Computed properties of LaTiAl2O6 (P-3m1)

This crystal was derived from LaLuAl2O6 (P-3m1; itself made from LuAlO3 by substitution) by replacing Lu by Ti.

We optimised the atoms and lattice with plane-wave PBE in VASP, keeping the symmetry. For comparison we relaxed it with the machine-learned potential SevenNet-0.

Computing times, on virtual CPUs of a shared server
Method | k-points | One run
PBE (VASP) | 10×10×3 | 4.2 min on 1 CPU
r2SCAN (VASP) | 10×10×3 | 24 min on 2 CPUs
SevenNet-0 | n/a | under 1 s on 1 CPU
One run is the wall time to compute the 10-atom cell from scratch, at fixed geometry with those k-points, plus any analysis of its bands, orbitals and charges, which differs between methods.

A machine-learned potential finds that this structure, once disturbed, distorts and gains at least 22 meV per atom. The density of states is a broadened average over interpolated bands, and can be 20% or more from the value at the Fermi level itself. PBE often misses the gap of magnetic compounds like this one. Bulk LaTiAl2O6 was computed with parallel spins. At its relaxed geometry under PBE, the lower of two antiparallel starts ends within 15 meV per magnetic atom, so the true order is left open.

Property | PBE | SevenNet-0
Formation energy (eV/atom) | −2.867 | −2.932
Spin moment per atom (μB) | 0.10 | n/a
Volume per atom (Å³) | 11.86 | 11.56
Bulk modulus (GPa) | n/a | 158
Density of states at E_F (states/eV per atom) | 0.37 | n/a

It has no band gap in PBE, and the states at the Fermi level are mainly Ti d.

At 0 K, SevenNet-0 finds it unstable, with imaginary vibration in a supercell of 40 atoms (down to 122i cm⁻¹).

data_LaTiAl2O6
_symmetry_space_group_name_H-M 'P-3m1'
_symmetry_Int_Tables_number 164
_cell_length_a 3.449
_cell_length_b 3.449
_cell_length_c 11.514
_cell_angle_alpha 90
_cell_angle_beta 90
_cell_angle_gamma 120
loop_
_atom_site_label
_atom_site_fract_x
_atom_site_fract_y
_atom_site_fract_z
O1 0.3333 0.6667 0.426
O2 0.3333 0.6667 0.1094
O3 0 0 0.2706
Al1 0.3333 0.6667 0.2695
La1 0 0 0
Ti1 0 0 0.5